Relaxed structures from a DFT study of As on O's site in Dy2O3 (Ia-3)

They can include metastable forms and reference structures, such as a clean host or a free molecule. Learned potentials proposed many of the starting structures, and made any amorphous part.

A periodic cell (AsDy32O47, charge +1), relaxed in HSE06:
80
Lattice="0 0 -10.5989 0 10.5989 0 10.5989 0 0" pbc="T T T"
Dy 7.908 2.279 -10.553
Dy 2.684 3.012 -10.571
Dy 10.596 10.553 -10.565
Dy 10.598 5.352 -10.538
O 1.48 6.719 -9.573
O 9.125 9.189 -9.592
O 3.788 1.371 -9.546
O 6.801 3.923 -9.533
O 9.578 1.49 -9.243
O 1.03 3.791 -9.247
O 6.352 6.782 -9.236
O 4.247 9.099 -9.242
O 6.633 1.025 -9.133
O 3.962 4.261 -9.124
O 9.219 6.353 -9.072
O 1.371 9.56 -9.067
Dy 5.321 2.654 -8.31
Dy 10.596 7.932 -8.29
Dy 2.386 5.371 -8.02
Dy 8.2 10.526 -8.023
Dy 7.629 5.282 -7.936
Dy 2.999 10.585 -7.939
Dy 0.014 2.629 -7.577
Dy 5.299 7.937 -7.629
O 3.952 6.362 -6.776
O 6.637 9.517 -6.781
O 1.409 1.028 -6.672
O 4.336 1.469 -6.712
O 6.352 3.773 -6.652
O 9.254 4.239 -6.748
O 1.062 6.821 -6.656
O 9.467 9.014 -6.707
O 8.937 1.262 -6.521
O 1.686 4.012 -6.538
O 6.805 6.65 -6.366
O 3.799 9.223 -6.349
Dy 2.851 2.472 -5.468
Dy 10.469 10.444 -5.44
Dy 7.943 2.902 -5.337
Dy 0.118 5.279 -5.336
Dy 5.35 5.325 -5.279
Dy 2.672 7.627 -5.29
Dy 7.911 8.226 -5.284
Dy 5.292 10.564 -5.289
As 0.214 2.437 -4.491
O 3.871 3.973 -4.256
O 9.135 6.597 -4.275
O 1.468 9.315 -4.272
O 6.769 1.345 -4.246
O 3.819 1.106 -3.856
O 4.266 6.807 -3.918
O 6.337 9.085 -3.916
O 9.613 3.713 -3.77
O 6.733 4.22 -3.808
O 1.394 6.363 -3.803
O 9.207 9.501 -3.825
Dy 5.307 2.65 -2.996
Dy 0 7.936 -2.995
Dy 2.992 5.295 -2.64
Dy 8.291 5.308 -2.628
Dy 2.337 10.57 -2.628
Dy 7.624 10.592 -2.646
Dy 5.302 7.941 -2.303
Dy 10.553 2.703 -1.887
O 6.683 6.339 -1.529
O 3.907 9.567 -1.541
O 9.192 1.008 -1.411
O 6.328 1.491 -1.38
O 4.267 3.8 -1.38
O 1.39 4.328 -1.406
O 9.551 6.809 -1.375
O 1.058 9.095 -1.381
O 1.523 1.361 -1.067
O 3.812 6.672 -1.031
O 6.783 9.227 -1.036
O 9.034 3.984 -0.935
Dy 5.273 0.006 -0.021
Dy 5.33 5.292 -0.018
Dy 7.943 7.602 -0.006
Dy 2.65 8.29 -0.007

A periodic cell (AsDy32O47, net moment 1 μB), relaxed in HSE06:
80
Lattice="0 0 -10.5989 0 10.5989 0 10.5989 0 0" pbc="T T T"
Dy 7.893 2.286 -10.554
Dy 2.667 3.017 -10.565
Dy 7.931 7.615 -10.595
Dy 10.598 10.573 -10.564
Dy 10.588 5.374 -10.538
O 3.807 1.372 -9.575
O 1.491 6.714 -9.574
O 9.119 9.203 -9.582
O 6.786 3.924 -9.522
O 4.275 9.06 -9.288
O 9.555 1.503 -9.236
O 1.014 3.807 -9.24
O 6.359 6.762 -9.225
O 6.634 1.02 -9.139
O 3.948 4.256 -9.105
O 9.217 6.362 -9.061
O 1.387 9.525 -9.109
Dy 5.329 2.649 -8.306
Dy 0.008 7.926 -8.286
Dy 2.352 5.358 -7.998
Dy 3.037 10.555 -7.989
Dy 8.218 10.55 -8.006
Dy 7.643 5.263 -7.919
Dy 0.028 2.611 -7.578
Dy 5.305 7.919 -7.632
O 1.427 0.979 -6.892
O 3.952 6.34 -6.788
O 6.647 9.508 -6.801
O 4.369 1.414 -6.743
O 9.271 4.224 -6.725
O 9.469 9.016 -6.736
O 6.38 3.752 -6.64
O 1.048 6.795 -6.643
O 8.992 1.273 -6.479
O 1.657 3.982 -6.509
O 6.81 6.641 -6.365
O 3.81 9.196 -6.363
Dy 2.859 2.425 -5.511
Dy 10.562 10.436 -5.494
Dy 8.017 2.912 -5.26
Dy 5.354 5.298 -5.288
Dy 2.67 7.599 -5.297
Dy 7.939 8.232 -5.3
Dy 5.306 10.547 -5.295
Dy 0.109 5.187 -5.24
As 0.478 2.203 -4.315
O 3.864 3.944 -4.287
O 9.145 6.631 -4.276
O 1.501 9.281 -4.285
O 6.784 1.337 -4.246
O 3.868 1.076 -3.876
O 4.272 6.785 -3.926
O 6.359 9.071 -3.924
O 9.234 9.515 -3.863
O 6.689 4.236 -3.787
O 1.403 6.359 -3.785
O 9.496 3.84 -3.742
Dy 5.304 2.637 -3.007
Dy 0.005 7.949 -3.011
Dy 2.285 0.044 -2.667
Dy 2.993 5.266 -2.653
Dy 7.655 10.593 -2.664
Dy 8.267 5.344 -2.632
Dy 5.285 7.952 -2.317
Dy 10.504 2.763 -1.879
O 3.889 9.59 -1.567
O 6.646 6.37 -1.499
O 9.176 1.023 -1.393
O 6.334 1.49 -1.392
O 4.263 3.787 -1.378
O 1.387 4.357 -1.383
O 9.544 6.845 -1.368
O 1.043 9.132 -1.404
O 3.797 6.664 -1.051
O 6.789 9.233 -1.055
O 1.488 1.395 -1.029
O 8.983 4.036 -0.899
Dy 5.276 0.006 -0.053
Dy 5.315 5.297 -0.01
Dy 2.639 8.296 -0.046

A periodic cell (AsDy32O47, charge -1), relaxed in HSE06:
80
Lattice="0 0 -10.5989 0 10.5989 0 10.5989 0 0" pbc="T T T"
Dy 7.898 2.297 -10.556
Dy 2.638 3.01 -10.564
Dy 5.295 5.298 -10.594
Dy 7.922 7.623 -10.577
Dy 0.007 10.596 -10.573
Dy 10.572 5.373 -10.543
O 3.813 1.368 -9.586
O 1.488 6.708 -9.58
O 9.118 9.215 -9.579
O 6.777 3.925 -9.512
O 4.287 9.041 -9.297
O 9.544 1.512 -9.229
O 0.999 3.82 -9.232
O 6.357 6.75 -9.207
O 6.641 1.02 -9.138
O 3.934 4.246 -9.091
O 9.212 6.364 -9.051
O 1.394 9.509 -9.128
Dy 5.33 2.643 -8.305
Dy 0.012 7.925 -8.285
Dy 2.328 5.351 -7.988
Dy 3.055 10.538 -8.006
Dy 8.236 10.564 -7.994
Dy 7.648 5.252 -7.902
Dy 0.031 2.608 -7.571
Dy 5.308 7.91 -7.623
O 1.426 0.965 -6.997
O 4.398 1.368 -6.763
O 3.952 6.324 -6.796
O 6.66 9.499 -6.814
O 9.275 4.219 -6.705
O 9.48 9.023 -6.748
O 6.385 3.741 -6.631
O 1.042 6.779 -6.64
O 9.02 1.284 -6.455
O 1.647 3.964 -6.497
O 6.815 6.636 -6.355
O 3.813 9.178 -6.358
Dy 2.884 2.404 -5.532
Dy 0.02 10.454 -5.498
Dy 5.35 5.283 -5.288
Dy 2.662 7.573 -5.298
Dy 7.968 8.236 -5.309
Dy 5.325 10.535 -5.292
Dy 8.048 2.924 -5.213
Dy 0.107 5.104 -5.166
O 3.868 3.929 -4.292
O 9.158 6.659 -4.274
O 1.514 9.23 -4.288
O 6.809 1.333 -4.237
As 0.691 2.033 -4.231
O 3.946 1.041 -3.868
O 4.271 6.771 -3.924
O 6.378 9.053 -3.925
O 9.248 9.521 -3.872
O 6.647 4.253 -3.768
O 1.406 6.34 -3.772
O 9.383 3.937 -3.718
Dy 5.308 2.627 -3.002
Dy 0.014 7.953 -3.017
Dy 2.268 0.082 -2.709
Dy 2.99 5.238 -2.657
Dy 7.674 10.588 -2.667
Dy 8.235 5.392 -2.63
Dy 5.27 7.958 -2.318
Dy 10.464 2.801 -1.95
O 3.897 9.587 -1.558
O 6.608 6.396 -1.462
O 9.171 1.041 -1.394
O 6.342 1.489 -1.387
O 4.253 3.772 -1.366
O 1.37 4.364 -1.38
O 9.534 6.873 -1.354
O 1.038 9.152 -1.413
O 3.779 6.652 -1.056
O 6.797 9.236 -1.057
O 1.466 1.412 -1.01
O 8.949 4.068 -0.892
Dy 5.28 0.004 -0.061
Dy 2.631 8.3 -0.065

A periodic cell (AsDy32O47, charge +5), relaxed in DD-RSH-CAM:
80
Lattice="0 0 -10.5989 0 10.5989 0 10.5989 0 0" pbc="T T T"
Dy 7.882 2.363 -10.578
Dy 5.311 0.008 -10.547
Dy 0.009 5.311 -10.523
Dy 2.799 8.212 -10.472
Dy 0.078 0.138 -10.345
O 3.781 1.366 -9.589
O 6.836 3.938 -9.581
O 1.509 6.685 -9.56
O 9.164 9.31 -9.561
O 9.511 1.578 -9.242
O 1.077 3.777 -9.24
O 6.38 6.817 -9.245
O 4.28 9.09 -9.206
O 6.668 1.068 -9.123
O 3.95 4.272 -9.134
O 9.235 6.379 -9.107
O 1.423 9.555 -9.145
Dy 5.328 2.704 -8.327
Dy 0.007 7.917 -8.32
Dy 3.044 0.007 -7.963
Dy 8.234 0.014 -7.964
Dy 2.353 5.317 -7.968
Dy 7.629 5.309 -7.964
Dy 0.011 2.7 -7.604
Dy 5.323 7.92 -7.619
O 9.235 4.239 -6.814
O 3.952 6.348 -6.795
O 6.669 9.55 -6.803
O 1.44 1.081 -6.731
O 4.321 1.513 -6.746
O 6.369 3.805 -6.688
O 1.071 6.839 -6.689
O 9.518 9.041 -6.685
O 1.515 3.949 -6.376
O 6.833 6.685 -6.358
O 3.797 9.246 -6.356
O 9.177 1.304 -6.335
Dy 0.083 10.435 -5.617
Dy 2.867 2.448 -5.507
Dy 0.015 5.313 -5.39
Dy 5.306 10.595 -5.372
Dy 7.967 2.963 -5.322
Dy 5.353 5.322 -5.316
Dy 2.702 7.602 -5.325
Dy 7.88 8.245 -5.345
O 6.728 1.379 -4.279
O 3.857 3.963 -4.288
O 9.119 6.711 -4.252
O 1.478 9.289 -4.191
O 9.664 3.772 -3.973
O 3.814 1.145 -3.9
O 1.419 6.293 -3.853
O 4.287 6.81 -3.937
O 6.333 9.109 -3.946
O 6.732 4.247 -3.826
O 9.276 9.677 -3.644
Dy 5.311 2.723 -3.019
Dy 0.032 7.704 -3.037
As 10.358 0.11 -2.766
Dy 7.335 0 -2.654
Dy 3.06 5.321 -2.667
Dy 8.274 5.306 -2.662
Dy 2.56 10.582 -2.65
Dy 5.324 7.889 -2.304
Dy 0.05 2.947 -2.247
O 9.281 0.909 -1.672
O 0.468 9.554 -1.692
O 1.413 4.37 -1.471
O 6.728 6.355 -1.506
O 6.327 1.5 -1.379
O 4.287 3.83 -1.395
O 9.622 6.771 -1.369
O 3.869 9.489 -1.448
O 1.487 1.418 -1.254
O 9.138 3.888 -1.071
O 3.843 6.679 -1.037
O 6.735 9.228 -1.038
Dy 2.708 3.026 -0.016
Dy 5.344 5.316 -0.006
Dy 7.979 7.65 -0.01

A periodic cell (AsDy32O47, charge +4, net moment 1 μB), relaxed in DD-RSH-CAM:
80
Lattice="0 0 -10.5989 0 10.5989 0 10.5989 0 0" pbc="T T T"
Dy 7.906 2.359 -10.579
Dy 0.01 5.34 -10.526
Dy 2.71 8.238 -10.549
Dy 0.11 10.59 -10.47
Dy 5.314 10.594 -10.549
O 3.79 1.377 -9.599
O 6.835 3.936 -9.58
O 9.149 9.265 -9.596
O 1.51 6.68 -9.538
O 9.561 1.518 -9.301
O 1.07 3.797 -9.244
O 6.358 6.805 -9.234
O 4.262 9.12 -9.214
O 6.682 1.081 -9.125
O 3.941 4.264 -9.124
O 9.223 6.357 -9.099
O 1.378 9.584 -9.028
Dy 5.33 2.698 -8.327
Dy 0.002 7.906 -8.322
Dy 3.045 0.013 -7.977
Dy 8.244 0.001 -8.007
Dy 2.344 5.318 -7.957
Dy 7.617 5.306 -7.957
Dy 0.003 2.697 -7.633
Dy 5.297 7.938 -7.633
O 9.23 4.243 -6.806
O 3.943 6.354 -6.789
O 6.653 9.563 -6.817
O 1.44 1.115 -6.748
O 4.309 1.531 -6.732
O 6.366 3.804 -6.683
O 1.065 6.845 -6.679
O 9.487 9.025 -6.719
O 9.164 1.302 -6.377
O 1.496 3.957 -6.362
O 6.819 6.688 -6.357
O 3.781 9.25 -6.355
Dy 0.091 10.426 -5.698
Dy 2.839 2.433 -5.478
Dy 5.281 -0.001 -5.364
Dy 0 5.349 -5.365
Dy 7.968 2.96 -5.32
Dy 5.344 5.322 -5.313
Dy 2.688 7.611 -5.323
Dy 7.879 8.249 -5.348
O 6.71 1.383 -4.283
O 3.841 3.971 -4.284
O 9.129 6.756 -4.229
O 1.447 9.31 -4.241
O 9.642 3.812 -3.963
O 6.332 9.111 -3.954
O 3.778 1.126 -3.878
O 4.282 6.821 -3.94
O 6.718 4.245 -3.826
O 1.404 6.338 -3.823
O 9.259 9.711 -3.696
Dy 5.284 2.711 -3.016
As 10.319 0.252 -2.923
Dy 0.093 7.806 -2.934
Dy 7.322 0.004 -2.659
Dy 3.054 5.343 -2.664
Dy 8.275 5.34 -2.674
Dy 2.491 10.499 -2.582
Dy 5.33 7.896 -2.302
Dy 0.044 2.988 -2.244
O 9.262 0.951 -1.729
O 1.415 4.392 -1.465
O 6.706 6.34 -1.5
O 3.991 9.529 -1.477
O 6.341 1.512 -1.379
O 4.267 3.831 -1.392
O 9.574 6.772 -1.362
O 1.457 1.429 -1.258
O 1.108 9.058 -1.307
O 9.136 3.913 -1.064
O 3.841 6.688 -1.045
O 6.776 9.226 -1.037
Dy 2.692 3.023 -0.014
Dy 5.322 5.315 -0.004
Dy 7.96 7.621 -0.003

A periodic cell (AsDy32O47, charge +3), relaxed in DD-RSH-CAM:
80
Lattice="0 0 -10.5989 0 10.5989 0 10.5989 0 0" pbc="T T T"
Dy 5.323 0.006 -10.554
Dy 7.953 7.612 -10.597
Dy 0.115 10.506 -10.568
Dy 0.026 5.349 -10.55
Dy 2.783 8.181 -10.501
O 3.802 1.383 -9.59
O 6.854 3.927 -9.573
O 9.154 9.236 -9.61
O 1.529 6.654 -9.505
O 9.598 1.477 -9.339
O 1.071 3.804 -9.246
O 6.345 6.796 -9.229
O 4.31 9.158 -9.18
O 6.704 1.087 -9.133
O 3.95 4.257 -9.125
O 9.234 6.354 -9.1
O 1.386 9.576 -9.048
Dy 5.338 2.69 -8.326
Dy 0.018 7.912 -8.317
Dy 3.024 0.022 -7.981
Dy 7.622 5.311 -7.954
Dy 8.271 10.596 -8.031
Dy 2.35 5.295 -7.939
Dy 10.597 2.687 -7.654
Dy 5.311 7.947 -7.614
O 9.232 4.249 -6.807
O 3.944 6.36 -6.787
O 6.661 9.581 -6.816
O 1.42 1.118 -6.741
O 4.29 1.544 -6.723
O 6.364 3.813 -6.682
O 1.07 6.835 -6.675
O 9.502 9.041 -6.725
O 9.131 1.335 -6.416
O 3.775 9.254 -6.36
O 1.481 3.948 -6.348
O 6.826 6.694 -6.347
Dy 0.041 10.475 -5.638
Dy 2.807 2.411 -5.453
Dy 5.266 0.003 -5.362
Dy 10.591 5.367 -5.351
Dy 7.963 2.972 -5.318
Dy 5.339 5.329 -5.31
Dy 2.674 7.622 -5.315
Dy 7.897 8.281 -5.338
O 6.683 1.404 -4.3
O 3.822 3.976 -4.286
O 1.446 9.306 -4.257
O 9.128 6.772 -4.225
O 9.623 3.835 -3.964
O 6.307 9.115 -3.962
O 3.764 1.109 -3.859
O 4.274 6.825 -3.939
O 6.706 4.257 -3.817
O 1.388 6.365 -3.809
O 9.169 9.772 -3.827
Dy 5.264 2.711 -3.019
As 10.284 0.193 -2.851
Dy 0.095 7.883 -2.905
Dy 7.308 0.028 -2.678
Dy 3.035 5.353 -2.659
Dy 8.289 5.352 -2.677
Dy 2.459 10.453 -2.555
Dy 0.014 2.945 -2.267
Dy 5.337 7.902 -2.305
O 9.17 1.098 -1.767
O 1.412 4.363 -1.476
O 6.712 6.34 -1.5
O 4.033 9.534 -1.474
O 6.318 1.53 -1.381
O 4.252 3.824 -1.394
O 9.565 6.797 -1.36
O 1.464 1.403 -1.227
O 1.29 8.871 -1.25
O 9.139 3.942 -1.06
O 3.881 6.657 -1.046
O 6.803 9.233 -1.044
Dy 7.939 2.345 -0.008
Dy 2.678 3.008 -0.017
Dy 5.341 5.284 -0.014

A periodic cell (AsDy32O47, charge +2, net moment 1 μB), relaxed in DD-RSH-CAM:
80
Lattice="0 0 -10.5989 0 10.5989 0 10.5989 0 0" pbc="T T T"
Dy 7.911 2.284 -10.573
Dy 2.696 3.009 -10.559
Dy 7.941 7.603 -10.597
Dy 2.665 8.271 -10.592
Dy 0.004 10.558 -10.58
Dy 0.01 5.359 -10.528
O 6.798 3.922 -9.551
O 9.135 9.192 -9.601
O 3.8 1.367 -9.55
O 1.513 6.689 -9.531
O 9.567 1.482 -9.255
O 1.043 3.792 -9.203
O 6.348 6.782 -9.233
O 4.249 9.101 -9.234
O 6.647 1.028 -9.147
O 3.942 4.259 -9.097
O 9.225 6.35 -9.068
O 1.375 9.567 -9.079
Dy 5.33 2.648 -8.331
Dy 0.007 7.945 -8.319
Dy 2.348 5.323 -7.961
Dy 7.611 5.29 -7.952
Dy 8.195 10.519 -8.038
Dy 3.002 10.582 -7.951
Dy 10.578 2.616 -7.597
Dy 5.284 7.924 -7.626
O 3.933 6.342 -6.759
O 6.638 9.505 -6.79
O 1.416 1.054 -6.663
O 4.358 1.462 -6.723
O 6.328 3.781 -6.667
O 9.225 4.231 -6.747
O 1.064 6.847 -6.669
O 9.481 8.996 -6.716
O 8.932 1.239 -6.513
O 1.555 3.985 -6.364
O 6.801 6.651 -6.364
O 3.8 9.223 -6.35
Dy 2.921 2.42 -5.458
Dy 10.484 10.41 -5.479
Dy 7.883 2.906 -5.375
Dy 0.019 5.437 -5.386
Dy 5.349 5.333 -5.272
Dy 2.679 7.636 -5.281
Dy 7.894 8.243 -5.29
Dy 5.307 10.549 -5.295
As 0.202 2.486 -4.572
O 3.883 3.961 -4.253
O 1.472 9.325 -4.258
O 6.763 1.345 -4.248
O 9.095 6.626 -4.24
O 3.825 1.103 -3.859
O 4.259 6.805 -3.914
O 6.34 9.088 -3.914
O 9.687 3.691 -3.821
O 6.76 4.208 -3.815
O 1.363 6.374 -3.816
O 9.22 9.532 -3.846
Dy 5.318 2.653 -2.98
Dy 10.595 7.959 -2.973
Dy 2.984 5.301 -2.649
Dy 8.277 5.319 -2.602
Dy 2.372 10.544 -2.606
Dy 7.621 10.59 -2.647
Dy 5.31 7.933 -2.301
Dy 10.585 2.721 -1.893
O 9.219 1.03 -1.451
O 6.685 6.328 -1.514
O 3.923 9.547 -1.525
O 6.339 1.48 -1.383
O 4.262 3.806 -1.375
O 1.399 4.323 -1.388
O 9.555 6.806 -1.36
O 1.075 9.09 -1.37
O 1.532 1.367 -1.086
O 9.068 3.977 -0.956
O 3.812 6.669 -1.045
O 6.791 9.219 -1.042
Dy 5.307 5.298 -0.005
Dy 5.287 10.593 -0.017

A periodic cell (AsDy32O47, charge +1), relaxed in DD-RSH-CAM:
80
Lattice="0 0 -10.5989 0 10.5989 0 10.5989 0 0" pbc="T T T"
Dy 7.906 2.279 -10.552
Dy 2.686 3.011 -10.57
Dy 10.596 10.551 -10.565
Dy -0.001 5.353 -10.538
O 1.478 6.719 -9.569
O 9.126 9.189 -9.587
O 3.791 1.372 -9.544
O 6.798 3.921 -9.531
O 9.575 1.487 -9.242
O 1.033 3.793 -9.246
O 6.353 6.78 -9.237
O 4.245 9.101 -9.242
O 6.634 1.027 -9.136
O 3.961 4.258 -9.125
O 9.218 6.356 -9.075
O 1.371 9.555 -9.07
Dy 5.322 2.652 -8.308
Dy 10.595 7.932 -8.288
Dy 2.386 5.371 -8.02
Dy 8.199 10.527 -8.023
Dy 7.628 5.283 -7.938
Dy 2.998 10.585 -7.939
Dy 0.011 2.632 -7.577
Dy 5.299 7.938 -7.631
O 3.953 6.363 -6.774
O 6.639 9.514 -6.779
O 1.408 1.033 -6.674
O 4.33 1.47 -6.711
O 6.352 3.777 -6.654
O 9.249 4.241 -6.745
O 1.066 6.822 -6.658
O 9.469 9.021 -6.706
O 8.942 1.261 -6.525
O 1.683 4.012 -6.541
O 6.803 6.652 -6.369
O 3.802 9.222 -6.352
Dy 2.843 2.471 -5.462
Dy 10.473 10.451 -5.436
Dy 7.941 2.899 -5.34
Dy 0.117 5.283 -5.34
Dy 5.351 5.326 -5.279
Dy 2.675 7.627 -5.289
Dy 7.912 8.226 -5.286
Dy 5.291 10.565 -5.291
As 0.198 2.454 -4.481
O 3.876 3.97 -4.256
O 9.138 6.596 -4.272
O 1.467 9.313 -4.268
O 6.766 1.346 -4.245
O 3.82 1.107 -3.856
O 4.264 6.803 -3.917
O 6.34 9.088 -3.916
O 9.62 3.707 -3.775
O 6.738 4.216 -3.812
O 1.394 6.366 -3.806
O 9.208 9.495 -3.829
Dy 5.308 2.648 -2.995
Dy 0.002 7.936 -2.993
Dy 2.989 5.292 -2.643
Dy 8.29 5.308 -2.628
Dy 2.338 10.57 -2.627
Dy 7.628 10.593 -2.649
Dy 5.302 7.941 -2.305
Dy 10.556 2.699 -1.884
O 6.684 6.341 -1.527
O 3.906 9.564 -1.538
O 9.191 1.011 -1.405
O 6.331 1.488 -1.381
O 4.265 3.8 -1.381
O 1.39 4.324 -1.401
O 9.549 6.806 -1.376
O 1.061 9.097 -1.381
O 1.522 1.359 -1.063
O 3.813 6.672 -1.036
O 6.782 9.226 -1.041
O 9.037 3.981 -0.939
Dy 5.274 0.003 -0.021
Dy 5.329 5.292 -0.019
Dy 7.942 7.605 -0.006
Dy 2.651 8.286 -0.007

A periodic cell (AsDy32O47, net moment 1 μB), relaxed in DD-RSH-CAM:
80
Lattice="0 0 -10.5989 0 10.5989 0 10.5989 0 0" pbc="T T T"
Dy 7.891 2.287 -10.553
Dy 2.67 3.015 -10.564
Dy 7.931 7.617 -10.596
Dy 10.597 10.57 -10.563
Dy 10.589 5.376 -10.536
O 3.811 1.372 -9.572
O 1.489 6.715 -9.57
O 9.12 9.202 -9.578
O 6.783 3.923 -9.52
O 4.273 9.062 -9.287
O 9.553 1.5 -9.236
O 1.017 3.81 -9.24
O 6.361 6.761 -9.225
O 6.635 1.021 -9.141
O 3.948 4.253 -9.106
O 9.216 6.365 -9.064
O 1.388 9.521 -9.111
Dy 5.33 2.648 -8.305
Dy 0.006 7.926 -8.285
Dy 2.353 5.357 -7.997
Dy 3.036 10.554 -7.99
Dy 8.217 10.551 -8.006
Dy 7.643 5.263 -7.92
Dy 0.027 2.612 -7.58
Dy 5.305 7.919 -7.634
O 1.429 0.981 -6.892
O 3.952 6.342 -6.786
O 6.648 9.506 -6.8
O 4.365 1.414 -6.744
O 9.269 4.222 -6.726
O 9.468 9.02 -6.736
O 6.381 3.755 -6.641
O 1.052 6.795 -6.645
O 8.996 1.273 -6.484
O 1.655 3.982 -6.512
O 6.808 6.643 -6.368
O 3.812 9.194 -6.365
Dy 2.858 2.426 -5.51
Dy 10.564 10.438 -5.493
Dy 8.017 2.91 -5.262
Dy 5.355 5.299 -5.288
Dy 2.672 7.6 -5.297
Dy 7.939 8.231 -5.301
Dy 5.306 10.548 -5.296
Dy 0.106 5.191 -5.244
As 0.461 2.217 -4.317
O 3.87 3.942 -4.288
O 9.145 6.632 -4.272
O 1.498 9.279 -4.282
O 6.782 1.339 -4.245
O 3.868 1.078 -3.878
O 4.271 6.782 -3.925
O 6.362 9.074 -3.924
O 9.234 9.51 -3.867
O 6.692 4.232 -3.791
O 1.404 6.362 -3.789
O 9.499 3.84 -3.742
Dy 5.305 2.636 -3.006
Dy 0.006 7.948 -3.009
Dy 2.286 0.044 -2.666
Dy 2.99 5.263 -2.656
Dy 7.659 10.594 -2.666
Dy 8.265 5.344 -2.631
Dy 5.285 7.952 -2.318
Dy 10.505 2.762 -1.874
O 3.888 9.587 -1.564
O 6.648 6.372 -1.497
O 9.175 1.025 -1.387
O 6.337 1.487 -1.393
O 4.261 3.789 -1.38
O 1.388 4.355 -1.377
O 9.542 6.842 -1.368
O 1.047 9.133 -1.404
O 3.799 6.664 -1.055
O 6.788 9.232 -1.059
O 1.487 1.394 -1.025
O 8.985 4.035 -0.899
Dy 5.277 0.004 -0.053
Dy 5.314 5.298 -0.01
Dy 2.64 8.293 -0.045

A periodic cell (AsDy32O47, charge -1), relaxed in DD-RSH-CAM:
80
Lattice="0 0 -10.5989 0 10.5989 0 10.5989 0 0" pbc="T T T"
Dy 7.897 2.297 -10.555
Dy 2.64 3.008 -10.563
Dy 5.295 5.298 -10.594
Dy 7.922 7.625 -10.578
Dy 0.006 10.595 -10.573
Dy 10.573 5.375 -10.542
O 3.817 1.369 -9.583
O 1.486 6.709 -9.576
O 9.119 9.213 -9.575
O 6.774 3.923 -9.51
O 4.285 9.043 -9.297
O 9.542 1.508 -9.229
O 1.002 3.822 -9.231
O 6.359 6.748 -9.207
O 6.641 1.022 -9.14
O 3.933 4.243 -9.093
O 9.211 6.367 -9.054
O 1.395 9.505 -9.13
Dy 5.33 2.642 -8.303
Dy 0.01 7.925 -8.284
Dy 2.329 5.351 -7.987
Dy 3.054 10.537 -8.007
Dy 8.234 10.564 -7.995
Dy 7.647 5.253 -7.904
Dy 0.031 2.608 -7.572
Dy 5.308 7.91 -7.625
O 1.428 0.965 -6.998
O 4.392 1.369 -6.763
O 3.952 6.326 -6.794
O 6.661 9.497 -6.812
O 9.273 4.217 -6.706
O 9.478 9.026 -6.748
O 6.387 3.744 -6.632
O 1.046 6.78 -6.642
O 9.022 1.282 -6.46
O 1.645 3.964 -6.5
O 6.812 6.637 -6.358
O 3.816 9.177 -6.361
Dy 2.881 2.406 -5.53
Dy 0.019 10.453 -5.497
Dy 5.352 5.285 -5.288
Dy 2.664 7.574 -5.298
Dy 7.966 8.235 -5.31
Dy 5.326 10.537 -5.294
Dy 8.05 2.922 -5.212
Dy 0.104 5.109 -5.169
O 3.874 3.927 -4.293
O 9.158 6.662 -4.27
O 1.512 9.228 -4.285
O 6.807 1.334 -4.236
As 0.681 2.045 -4.233
O 3.948 1.043 -3.871
O 4.269 6.768 -3.922
O 6.38 9.056 -3.924
O 9.247 9.516 -3.876
O 6.65 4.25 -3.771
O 1.407 6.342 -3.776
O 9.382 3.943 -3.716
Dy 5.309 2.627 -3.001
Dy 0.014 7.952 -3.015
Dy 2.269 0.081 -2.707
Dy 2.987 5.235 -2.659
Dy 7.678 10.589 -2.669
Dy 8.233 5.392 -2.629
Dy 5.271 7.958 -2.319
Dy 10.465 2.8 -1.948
O 3.896 9.583 -1.555
O 6.609 6.399 -1.459
O 9.17 1.044 -1.389
O 6.344 1.486 -1.388
O 4.252 3.775 -1.367
O 1.371 4.362 -1.373
O 9.532 6.87 -1.354
O 1.043 9.152 -1.412
O 3.781 6.651 -1.061
O 6.795 9.236 -1.062
O 1.465 1.412 -1.006
O 8.953 4.066 -0.892
Dy 5.282 0.002 -0.061
Dy 2.632 8.296 -0.063

A periodic cell (AsDy32O47, charge +2, atomic moments summing to 0.7 μB), relaxed in r2SCAN:
80
Lattice="0 0 -10.5989 0 10.5989 0 10.5989 0 0" pbc="T T T"
Dy 2.653 3.005 -10.577
Dy 5.312 5.292 -10.595
Dy 7.947 7.619 -10.593
Dy 5.266 10.597 -10.555
Dy 7.899 2.364 -10.543
Dy 10.591 5.304 -10.547
Dy 2.711 8.213 -10.538
Dy 0.159 10.508 -10.372
O 3.769 1.371 -9.568
O 6.819 3.922 -9.554
O 1.481 6.647 -9.516
O 9.136 9.225 -9.519
O 9.55 1.483 -9.3
O 1.051 3.802 -9.226
O 6.344 6.79 -9.223
O 4.284 9.121 -9.199
O 6.663 1.066 -9.088
O 3.932 4.248 -9.105
O 9.213 6.34 -9.088
O 1.409 9.486 -8.995
Dy 5.292 2.661 -8.276
Dy 10.583 7.897 -8.235
Dy 8.27 0.001 -7.937
Dy 2.328 5.297 -7.936
Dy 7.599 5.308 -7.937
Dy 3.022 10.598 -7.935
Dy 10.588 2.685 -7.628
Dy 5.302 7.941 -7.607
O 1.372 1.06 -6.849
O 9.214 4.261 -6.806
O 3.939 6.347 -6.788
O 6.665 9.551 -6.8
O 4.255 1.494 -6.7
O 6.34 3.811 -6.674
O 1.063 6.802 -6.653
O 9.552 9.111 -6.612
O 9.12 1.373 -6.358
O 1.472 3.945 -6.36
O 6.819 6.685 -6.334
O 3.783 9.22 -6.348
Dy 0.092 0.049 -5.406
Dy 5.237 0.007 -5.348
Dy 2.692 2.374 -5.346
Dy 7.944 2.989 -5.302
Dy 5.313 5.314 -5.298
Dy 10.578 5.336 -5.339
Dy 2.658 7.61 -5.295
Dy 7.905 8.276 -5.316
O 6.709 1.39 -4.31
O 3.821 3.947 -4.261
O 9.12 6.746 -4.215
O 1.462 9.222 -4.242
O 1.131 1.645 -4.021
O 9.552 3.878 -3.964
O 6.25 9.06 -3.969
O 4.25 6.794 -3.921
O 3.918 1.041 -3.792
O 6.678 4.262 -3.809
O 1.375 6.314 -3.788
O 9.088 9.633 -3.682
Dy 5.273 2.689 -3.008
Dy 0.078 7.855 -2.924
Dy 3.041 5.32 -2.653
Dy 8.28 5.309 -2.653
Dy 7.205 10.565 -2.699
Dy 2.278 0.001 -2.638
As 9.91 0.175 -2.487
Dy 0.171 2.919 -2.425
Dy 5.259 7.91 -2.28
O 1.425 4.359 -1.465
O 6.678 6.336 -1.484
O 3.923 9.57 -1.484
O 6.376 1.522 -1.359
O 4.255 3.798 -1.368
O 9.55 6.755 -1.351
O 1.142 8.961 -1.239
O 9.159 3.815 -1.103
O 1.345 1.42 -1.048
O 3.832 6.652 -1.025
O 6.727 9.205 -1.017
